Relaxed structures: Cu2ZnIn2S5

In Cu2ZnIn2S5, a fraction x of the S atoms was replaced by Se. Every composition used one cell of 10 atoms with 5 of these sites, and the atoms and the lattice relaxed.

Cu2ZnIn2S5 (Cm), relaxed in r2SCAN+D3(BJ)-ATM:
{"group": "Cm", "cell": {"a": 20.186, "b": 3.896, "c": 5.454, "beta": 105.67}, "sites": [["Cu", "2a", 0.1995, 0, 0.2022], ["Cu", "2a", 0.4995, 0.5, 0.0003], ["In", "2a", 0.096, 0.5, 0.6031], ["In", "2a", 0.302, 0.5, 0.8181], ["S", "2a", 0.1001, 0, 0.3265], ["S", "2a", 0.1996, 0.5, 0.9802], ["S", "2a", 0.3, 0, 0.5304], ["S", "2a", 0.4069, 0.5, 0.1757], ["S", "2a", 0.4958, 0, 0.7755], ["Zn", "2a", 0.4058, 0, 0.4153]]}

Cu2ZnIn2S5 (Cm), relaxed in HSE06:
{"group": "Cm", "cell": {"a": 20.365, "b": 3.931, "c": 5.51, "beta": 105.67}, "sites": [["Cu", "2a", 0.1994, 0, 0.1959], ["Cu", "2a", 0.4995, 0.5, 0.0001], ["In", "2a", 0.0965, 0.5, 0.5895], ["In", "2a", 0.3015, 0.5, 0.7853], ["S", "2a", 0.1001, 0, 0.8666], ["S", "2a", 0.1997, 0.5, 0.4245], ["S", "2a", 0.3008, 0, 0.0636], ["S", "2a", 0.4051, 0.5, 0.6373], ["S", "2a", 0.4967, 0, 0.2231], ["Zn", "2a", 0.4059, 0, 0.3971]]}

Cu2ZnIn2Se2S3 (Cm), relaxed in r2SCAN:
{"group": "Cm", "cell": {"a": 20.636, "b": 3.982, "c": 5.597, "beta": 105.57}, "sites": [["Cu", "2a", 0.0056, 0, 0.0276], ["Cu", "2a", 0.1995, 0, 0.1679], ["In", "2a", 0.0926, 0.5, 0.5963], ["In", "2a", 0.3012, 0.5, 0.79], ["S", "2a", 0.0989, 0, 0.8731], ["S", "2a", 0.3, 0, 0.0658], ["S", "2a", 0.4964, 0, 0.2219], ["Se", "2a", 0.1972, 0.5, 0.4142], ["Se", "2a", 0.4095, 0.5, 0.6447], ["Zn", "2a", 0.4042, 0, 0.3816]]}

Cu2ZnIn2Se2S3 (Cm), relaxed in PBEsol:
{"group": "Cm", "cell": {"a": 20.495, "b": 3.953, "c": 5.559, "beta": 105.61}, "sites": [["Cu", "2a", 0.0055, 0, 0.027], ["Cu", "2a", 0.1996, 0, 0.1687], ["In", "2a", 0.0925, 0.5, 0.5964], ["In", "2a", 0.3015, 0.5, 0.79], ["S", "2a", 0.0989, 0, 0.8775], ["S", "2a", 0.2995, 0, 0.0683], ["S", "2a", 0.496, 0, 0.2178], ["Se", "2a", 0.1971, 0.5, 0.4104], ["Se", "2a", 0.4108, 0.5, 0.6464], ["Zn", "2a", 0.404, 0, 0.3807]]}

Cu2ZnIn2Se2S3 (Cm), relaxed in HSE06:
{"group": "Cm", "cell": {"a": 20.749, "b": 3.999, "c": 5.631, "beta": 105.61}, "sites": [["Cu", "2a", 0.0053, 0, 0.0271], ["Cu", "2a", 0.1996, 0, 0.1696], ["In", "2a", 0.0931, 0.5, 0.5963], ["In", "2a", 0.3009, 0.5, 0.7894], ["S", "2a", 0.0989, 0, 0.8664], ["S", "2a", 0.3007, 0, 0.0608], ["S", "2a", 0.4971, 0, 0.2283], ["Se", "2a", 0.1973, 0.5, 0.419], ["Se", "2a", 0.408, 0.5, 0.6439], ["Zn", "2a", 0.4042, 0, 0.3824]]}

Cu2ZnIn2Se3S2 (Cm), relaxed in r2SCAN+D3(BJ)-ATM:
{"group": "Cm", "cell": {"a": 20.76, "b": 4.011, "c": 5.621, "beta": 105.66}, "sites": [["Cu", "2a", 0.1988, 0, 0.2196], ["Cu", "2a", 0.4994, 0.5, 0.0241], ["In", "2a", 0.0964, 0.5, 0.5786], ["In", "2a", 0.299, 0.5, 0.7694], ["S", "2a", 0.198, 0.5, 0.4136], ["S", "2a", 0.4976, 0, 0.2157], ["Se", "2a", 0.0997, 0, 0.8727], ["Se", "2a", 0.2988, 0, 0.0657], ["Se", "2a", 0.4088, 0.5, 0.6384], ["Zn", "2a", 0.4088, 0, 0.3853]]}

Cu2ZnIn2Se4S (Cm), relaxed in r2SCAN:
{"group": "Cm", "cell": {"a": 21.075, "b": 4.061, "c": 5.701, "beta": 105.67}, "sites": [["Cu", "2a", 0.199, 0, 0.185], ["Cu", "2a", 0.4986, 0.5, 0.0325], ["In", "2a", 0.0936, 0.5, 0.582], ["In", "2a", 0.302, 0.5, 0.7772], ["S", "2a", 0.4964, 0, 0.2199], ["Se", "2a", 0.0968, 0, 0.8715], ["Se", "2a", 0.1979, 0.5, 0.4108], ["Se", "2a", 0.3015, 0, 0.0679], ["Se", "2a", 0.41, 0.5, 0.6431], ["Zn", "2a", 0.4093, 0, 0.3933]]}

Cu2ZnIn2Se4S (Cm), relaxed in HSE06:
{"group": "Cm", "cell": {"a": 21.157, "b": 4.083, "c": 5.735, "beta": 105.69}, "sites": [["Cu", "2a", 0.1992, 0, 0.1853], ["Cu", "2a", 0.4987, 0.5, 0.0314], ["In", "2a", 0.094, 0.5, 0.5829], ["In", "2a", 0.3015, 0.5, 0.777], ["S", "2a", 0.4973, 0, 0.2265], ["Se", "2a", 0.0969, 0, 0.8657], ["Se", "2a", 0.1979, 0.5, 0.4153], ["Se", "2a", 0.302, 0, 0.0632], ["Se", "2a", 0.4083, 0.5, 0.6418], ["Zn", "2a", 0.4092, 0, 0.394]]}

Cu2ZnIn2Se5 (Cm), relaxed in r2SCAN+D3(BJ)-ATM:
{"group": "Cm", "cell": {"a": 21.184, "b": 4.087, "c": 5.738, "beta": 105.71}, "sites": [["Cu", "2a", 0.1995, 0, 0.2029], ["Cu", "2a", 0.4995, 0.5, 0.9985], ["In", "2a", 0.0963, 0.5, 0.603], ["In", "2a", 0.302, 0.5, 0.8193], ["Se", "2a", 0.0998, 0, 0.3245], ["Se", "2a", 0.1994, 0.5, 0.9822], ["Se", "2a", 0.2998, 0, 0.5305], ["Se", "2a", 0.4075, 0.5, 0.1754], ["Se", "2a", 0.4959, 0, 0.7758], ["Zn", "2a", 0.4054, 0, 0.4151]]}

Cu2ZnIn2Se5 (Cm), relaxed in HSE06:
{"group": "Cm", "cell": {"a": 21.357, "b": 4.121, "c": 5.794, "beta": 105.72}, "sites": [["Cu", "2a", 0.1995, 0, 0.1955], ["Cu", "2a", 0.4995, 0.5, 0.0019], ["In", "2a", 0.0967, 0.5, 0.5903], ["In", "2a", 0.3015, 0.5, 0.7836], ["Se", "2a", 0.0998, 0, 0.8689], ["Se", "2a", 0.1994, 0.5, 0.4215], ["Se", "2a", 0.3005, 0, 0.0638], ["Se", "2a", 0.4058, 0.5, 0.6389], ["Se", "2a", 0.4969, 0, 0.2223], ["Zn", "2a", 0.4056, 0, 0.3963]]}
